Relaxed structures: Sn

The crystal structure of Sn was changed from Pm-3m to hcp, P21/m or bcc. The composition was held, and the atoms and the lattice relaxed within each structure's symmetry.

Sn (Pm-3m), unstable to distortion according to a learned potential, relaxed in rev-vdW-DF2 (VASP):
{"group": "Pm-3m", "cell": {"a": 3.07}, "sites": [["Sn", "1b", 0.5, 0.5, 0.5]]}

Sn (P63/mmc), unstable to distortion according to a learned potential, relaxed in rev-vdW-DF2 (VASP):
{"group": "P6_3/mmc", "cell": {"a": 3.344, "c": 5.642}, "sites": [["Sn", "2c", "1/3", "2/3", 0.25]]}

Sn (Fmmm), relaxed in rev-vdW-DF2 (VASP):
{"group": "Fmmm", "cell": {"a": 4.304, "b": 4.866, "c": 5.253}, "sites": [["Sn", "4a", 0, 0, 0]]}

Sn (Im-3m), unstable to distortion according to a learned potential, relaxed in rev-vdW-DF2 (VASP):
{"group": "Im-3m", "cell": {"a": 3.789}, "sites": [["Sn", "2a", 0, 0, 0]]}
